Relaxed structures: Cr4Ga

Films of Cr4Ga were cut with (100), (110) or (101) faces. Each has the bulk's composition, and bare surfaces. Indices refer to the conventional cell of the ordered crystal (I4/m). On the cubic axes of the simpler crystal in which Cr and Ga aren't told apart, (100) is of the type {210}, (110) is of the type {310} and (101) is of the type {521}. The in-plane lattice was held at the bulk's, and all atoms relaxed.

The (100) surface of Cr4Ga (I4/m), 9.5 Å film, spin-polarized, relaxed in r2SCAN (doubtful):
15
Lattice="6.3903 0 0 0 2.8881 0 0 0 21.7555" pbc="T T F"
Cr 0.94 1.444 6.115
Cr 5.297 0 6.661
Ga 3.305 1.444 7.505
Cr 1.31 0 8.195
Cr 5.75 1.444 8.753
Cr 3.903 0 9.617
Cr 1.966 1.444 10.143
Ga 0 0 10.878
Cr 4.424 1.444 11.612
Cr 2.487 0 12.139
Cr 0.64 1.444 13.003
Cr 5.08 0 13.56
Ga 3.086 1.444 14.251
Cr 1.093 0 15.095
Cr 5.45 1.444 15.641

The (100) surface of Cr4Ga (I4/m), 9.5 Å film, spin-polarized, relaxed in PBEsol (doubtful):
15
Lattice="6.3636 0 0 0 2.871 0 0 0 21.7555" pbc="T T F"
Cr 0.641 1.436 6.551
Cr 5.277 0 7.045
Ga 3.214 1.436 7.583
Cr 1.251 0 8.379
Cr 5.675 1.436 8.883
Cr 3.87 0 9.674
Cr 1.991 1.436 10.17
Ga 0 0 10.878
Cr 4.373 1.436 11.586
Cr 2.493 0 12.081
Cr 0.689 1.436 12.872
Cr 5.112 0 13.377
Ga 3.15 1.436 14.173
Cr 1.086 0 14.71
Cr 5.723 1.436 15.204

The (110) surface of Cr4Ga (I4/m), 9.0 Å film, relaxed in r2SCAN:
10
Lattice="4.7438 -0.0024 0 -0.8778 2.7514 0 0 0 21.3072" pbc="T T F"
Cr 1.09 0.348 6.643
Cr 1.929 2.131 7.414
Ga 4.255 1.357 8.388
Cr 1.795 0.573 9.318
Cr 2.993 2.47 10.329
Cr 0.434 1.654 10.978
Cr 2.509 0.801 11.989
Ga 0.05 0.016 12.919
Cr 1.498 1.994 13.893
Cr 3.215 1.026 14.664

The (110) surface of Cr4Ga (I4/m), 9.0 Å film, relaxed in PBEsol:
10
Lattice="4.7232 0 0 -0.8726 2.7352 0 0 0 21.3072" pbc="T T F"
Cr 1.062 0.339 6.663
Cr 1.918 2.119 7.425
Ga 4.222 1.347 8.398
Cr 1.78 0.568 9.321
Cr 2.982 2.458 10.336
Cr 0.432 1.645 10.971
Cr 2.507 0.8 11.987
Ga 0.065 0.021 12.909
Cr 1.497 1.984 13.882
Cr 3.225 1.029 14.645

The (101) surface of Cr4Ga (I4/m), 7.9 Å film, relaxed in r2SCAN:
15
Lattice="4.7438 -0.0007 0 -0.4389 4.7234 0 0 0 20.27" pbc="T T F"
Cr 1.379 1.642 6.674
Cr 3.202 0.415 7.149
Ga 0.344 3.971 7.31
Cr 2.643 2.852 8.014
Cr 0.018 1.656 8.486
Cr 2.199 0.673 9.078
Cr 3.831 4.219 9.64
Ga 1.314 3.126 10.135
Cr 3.541 2.031 10.63
Cr 0.868 0.855 11.192
Cr 2.61 4.595 11.784
Cr -0.015 3.399 12.256
Ga 2.284 2.28 12.96
Cr 4.609 1.112 13.121
Cr 1.25 4.609 13.596

The (101) surface of Cr4Ga (I4/m), 7.9 Å film, relaxed in PBEsol:
15
Lattice="4.7232 0 0 -0.4363 4.703 0 0 0 20.27" pbc="T T F"
Cr 1.366 1.636 6.7
Cr 3.172 0.414 7.162
Ga 0.322 3.951 7.308
Cr 2.618 2.847 8.03
Cr 0.012 1.655 8.505
Cr 2.179 0.667 9.08
Cr 3.816 4.199 9.641
Ga 1.309 3.112 10.135
Cr 3.525 2.025 10.629
Cr 0.875 0.854 11.19
Cr 2.606 4.569 11.765
Cr -0.001 3.378 12.24
Ga 2.296 2.273 12.962
Cr 4.605 1.107 13.108
Cr 1.252 4.588 13.57
